Relaxed structures: In4GaAlN6

One point defect at a time was put into In4GaAlN6: N vacancy (site 2 of 6); Al interstitial; Li interstitial. The perfect cell has 36 atoms. Its lattice was held, and the atoms relaxed.

In4GaAlN6 (P3m1), relaxed in LDA (Quantum ESPRESSO):
{"group": "P3m1", "cell": {"a": 3.365, "c": 16.542}, "sites": [["Al", "1c", "2/3", "1/3", 0.3354], ["Ga", "1b", "1/3", "2/3", 0.8351], ["In", "1b", "1/3", "2/3", 0.1737], ["In", "1b", "1/3", "2/3", 0.4949], ["In", "1c", "2/3", "1/3", 0.6709], ["In", "1c", "2/3", "1/3", 0.9975], ["N", "1b", "1/3", "2/3", 0.3042], ["N", "1b", "1/3", "2/3", 0.6232], ["N", "1b", "1/3", "2/3", 0.9507], ["N", "1c", "2/3", "1/3", 0.1258], ["N", "1c", "2/3", "1/3", 0.4477], ["N", "1c", "2/3", "1/3", 0.8009]]}

A neutral N vacancy (site 2 of 6) in In4GaAlN6 (P3m1), 36-atom cell, relaxed in LDA (Quantum ESPRESSO):
{"group": "P31m", "cell": {"a": 5.829, "c": 16.542}, "sites": [["Al", "1a", 0, 0, 0.3356], ["Al", "2b", "1/3", "2/3", 0.3334], ["Ga", "3c", 0, 0.3332, 0.8354], ["In", "1a", 0, 0, 0.6705], ["In", "1a", 0, 0, 0.9962], ["In", "2b", "1/3", "2/3", 0.0001], ["In", "2b", "1/3", "2/3", 0.671], ["In", "3c", 0, 0.3079, 0.1723], ["In", "3c", 0, 0.3342, 0.4943], ["N", "1a", 0, 0, 0.4477], ["N", "1a", 0, 0, 0.8015], ["N", "2b", "1/3", "2/3", 0.1288], ["N", "2b", "1/3", "2/3", 0.4459], ["N", "2b", "1/3", "2/3", 0.8019], ["N", "3c", 0, 0.3319, 0.3031], ["N", "3c", 0, 0.3338, 0.623], ["N", "3c", 0, 0.3342, 0.9522]]}

A neutral Al interstitial in In4GaAlN6 (P3m1), 36-atom cell, relaxed in LDA (Quantum ESPRESSO):
{"group": "P3", "cell": {"a": 5.829, "c": 16.542}, "sites": [["Al", "1c", "2/3", "1/3", 0.1103], ["Al", "3d", 0.335, 0.0029, 0.3442], ["Ga", "3d", 0.001, 0.6655, 0.8316], ["In", "3d", 0.0011, 0.668, 0.5001], ["In", "3d", 0.0038, 0.326, 0.9908], ["In", "3d", 0.0964, 0.7333, 0.1866], ["In", "3d", 0.3334, 0.0004, 0.672], ["N", "3d", 0.0002, 0.661, 0.9471], ["N", "3d", 0.0005, 0.6669, 0.6268], ["N", "3d", 0.0011, 0.6718, 0.3137], ["N", "3d", 0.3327, 0.0855, 0.1208], ["N", "3d", 0.3329, 0.0008, 0.801], ["N", "3d", 0.3354, 0.0015, 0.4548]]}

A neutral Li interstitial in In4GaAlN6 (P3m1), 36-atom cell, relaxed in LDA (Quantum ESPRESSO):
{"group": "P31m", "cell": {"a": 5.829, "c": 16.542}, "sites": [["Al", "3c", 0, 0.3327, 0.3404], ["Ga", "3c", 0, 0.6684, 0.8343], ["In", "3c", 0, 0.3335, 0.6725], ["In", "3c", 0, 0.3453, 0.995], ["In", "3c", 0, 0.6455, 0.18], ["In", "3c", 0, 0.6663, 0.4986], ["Li", "1a", 0, 0, 0.0936], ["N", "3c", 0, 0.316, 0.1264], ["N", "3c", 0, 0.3327, 0.4515], ["N", "3c", 0, 0.3343, 0.8026], ["N", "3c", 0, 0.6647, 0.3088], ["N", "3c", 0, 0.6668, 0.6261], ["N", "3c", 0, 0.6747, 0.9507]]}
